Relaxed structures: GaAl3PAs3

In GaAl3PAs3, one As atom in 18 (next to 4 Al) was replaced by Ge or Sn. All runs used one cell of 48 atoms, in which the atoms and the lattice relaxed.

Ge substituting for As (next to 4 Al) in GaAl3PAs3 (Amm2), 1 in 18, relaxed in r2SCAN:
{"group": "C2", "cell": {"a": 17.821, "b": 11.234, "c": 11.253, "beta": 108.28}, "sites": [["Al", "4c", 0.0815, 0.2521, 0.6637], ["Al", "4c", 0.0815, 0.7518, 0.1629], ["Al", "4c", 0.0832, 0.4989, 0.9176], ["Al", "4c", 0.0834, 0.9998, 0.4169], ["Al", "4c", 0.0851, 0.7522, 0.6701], ["Al", "4c", 0.0853, 0.2548, 0.17], ["Al", "4c", 0.249, 0.7526, 0.997], ["Al", "4c", 0.2492, 0.2522, 0.4983], ["Al", "4c", 0.2498, 0.9996, 0.2504], ["As", "2b", 0, 0.8741, 0.5], ["As", "4c", 0, 0.625, 0.75], ["As", "4c", 0.0005, 0.1249, 0.2504], ["As", "4c", 0.1659, 0.8742, 0.3326], ["As", "4c", 0.1665, 0.1252, 0.5832], ["As", "4c", 0.1667, 0.625, 0.5835], ["As", "4c", 0.1667, 0.3744, 0.8328], ["As", "4c", 0.167, 0.6253, 0.0831], ["As", "4c", 0.1671, 0.1246, 0.0841], ["Ga", "4c", 0.0831, 0.9968, 0.9167], ["Ga", "4c", 0.0834, 0.4959, 0.4165], ["Ga", "4c", 0.25, 0.4962, 0.2501], ["Ge", "2a", 0, 0.3728, 0], ["P", "2a", 0, 0.8751, 0], ["P", "2b", 0, 0.375, 0.5], ["P", "4c", 0.1666, 0.8752, 0.8335], ["P", "4c", 0.168, 0.3748, 0.3357]]}

Ge substituting for As (next to 4 Al) in GaAl3PAs3 (Amm2), 1 in 18, relaxed in PBEsol (doubtful: it relaxed to a cell whose proportions differ from the given one's by over 8%):
{"group": "C2", "cell": {"a": 17.795, "b": 11.229, "c": 11.236, "beta": 108.34}, "sites": [["Al", "4c", 0.0813, 0.2522, 0.6635], ["Al", "4c", 0.0814, 0.7517, 0.1625], ["Al", "4c", 0.0829, 0.4988, 0.9177], ["Al", "4c", 0.0833, 0.9997, 0.4171], ["Al", "4c", 0.0852, 0.2545, 0.1699], ["Al", "4c", 0.0853, 0.7524, 0.6704], ["Al", "4c", 0.249, 0.2522, 0.4979], ["Al", "4c", 0.2491, 0.7528, 0.9968], ["Al", "4c", 0.2499, 0.9993, 0.2505], ["As", "2b", 0, 0.8739, 0.5], ["As", "4c", 0.0001, 0.6251, 0.7497], ["As", "4c", 0.0004, 0.1248, 0.2502], ["As", "4c", 0.1659, 0.8741, 0.3327], ["As", "4c", 0.1666, 0.3746, 0.8327], ["As", "4c", 0.1666, 0.6249, 0.5832], ["As", "4c", 0.1666, 0.1252, 0.5836], ["As", "4c", 0.167, 0.1245, 0.0841], ["As", "4c", 0.1672, 0.6255, 0.0831], ["Ga", "4c", 0.0832, 0.9965, 0.9167], ["Ga", "4c", 0.0833, 0.4957, 0.4163], ["Ga", "4c", 0.2498, 0.496, 0.2499], ["Ge", "2a", 0, 0.373, 0], ["P", "2a", 0, 0.8756, 0], ["P", "2b", 0, 0.3754, 0.5], ["P", "4c", 0.1668, 0.8757, 0.8336], ["P", "4c", 0.1678, 0.3752, 0.3353]]}

Sn substituting for As (next to 4 Al) in GaAl3PAs3 (Amm2), 1 in 18, relaxed in r2SCAN:
{"group": "C2", "cell": {"a": 17.881, "b": 11.265, "c": 11.294, "beta": 108.22}, "sites": [["Al", "4c", 0.081, 0.2516, 0.6631], ["Al", "4c", 0.0813, 0.7524, 0.1623], ["Al", "4c", 0.0833, 0.9989, 0.418], ["Al", "4c", 0.0851, 0.7529, 0.6693], ["Al", "4c", 0.0881, 0.5072, 0.9126], ["Al", "4c", 0.0909, 0.2486, 0.1809], ["Al", "4c", 0.2495, 0.7519, 0.499], ["Al", "4c", 0.2497, 0.754, 0.997], ["Al", "4c", 0.2498, 0.9983, 0.2517], ["As", "2b", 0, 0.8737, 0.5], ["As", "4c", 0.0006, 0.123, 0.2523], ["As", "4c", 0.0006, 0.6269, 0.2522], ["As", "4c", 0.1649, 0.8742, 0.3318], ["As", "4c", 0.1664, 0.1252, 0.5832], ["As", "4c", 0.1667, 0.6249, 0.5835], ["As", "4c", 0.167, 0.3736, 0.831], ["As", "4c", 0.1685, 0.6276, 0.0845], ["As", "4c", 0.1685, 0.1226, 0.0847], ["Ga", "4c", 0.083, 0.9967, 0.9169], ["Ga", "4c", 0.0836, 0.4956, 0.4173], ["Ga", "4c", 0.2494, 0.9961, 0.7495], ["P", "2a", 0, 0.8752, 0], ["P", "2b", 0, 0.3747, 0.5], ["P", "4c", 0.1666, 0.8752, 0.8336], ["P", "4c", 0.1702, 0.3751, 0.3399], ["Sn", "2a", 0, 0.3718, 0]]}

Sn substituting for As (next to 4 Al) in GaAl3PAs3 (Amm2), 1 in 18, relaxed in PBEsol (doubtful: it relaxed to a cell whose proportions differ from the given one's by over 8%):
{"group": "C2", "cell": {"a": 17.857, "b": 11.251, "c": 11.275, "beta": 108.17}, "sites": [["Al", "4c", 0.0807, 0.2517, 0.6629], ["Al", "4c", 0.0812, 0.7524, 0.1619], ["Al", "4c", 0.0832, 0.9989, 0.4181], ["Al", "4c", 0.0852, 0.7529, 0.6697], ["Al", "4c", 0.088, 0.5074, 0.913], ["Al", "4c", 0.0912, 0.2487, 0.1811], ["Al", "4c", 0.2495, 0.752, 0.4991], ["Al", "4c", 0.2496, 0.7543, 0.9967], ["Al", "4c", 0.2499, 0.9981, 0.2517], ["As", "2b", 0, 0.8733, 0.5], ["As", "4c", 0.0006, 0.123, 0.2519], ["As", "4c", 0.0008, 0.6266, 0.2523], ["As", "4c", 0.1647, 0.874, 0.3316], ["As", "4c", 0.1664, 0.1252, 0.5834], ["As", "4c", 0.1666, 0.6247, 0.5834], ["As", "4c", 0.1666, 0.3735, 0.8311], ["As", "4c", 0.1685, 0.1223, 0.0845], ["As", "4c", 0.1688, 0.6276, 0.0849], ["Ga", "4c", 0.083, 0.9966, 0.9169], ["Ga", "4c", 0.0836, 0.4954, 0.4173], ["Ga", "4c", 0.2493, 0.9959, 0.7494], ["P", "2a", 0, 0.8756, 0], ["P", "2b", 0, 0.3752, 0.5], ["P", "4c", 0.1665, 0.8756, 0.8336], ["P", "4c", 0.1703, 0.3756, 0.3401], ["Sn", "2a", 0, 0.3713, 0]]}
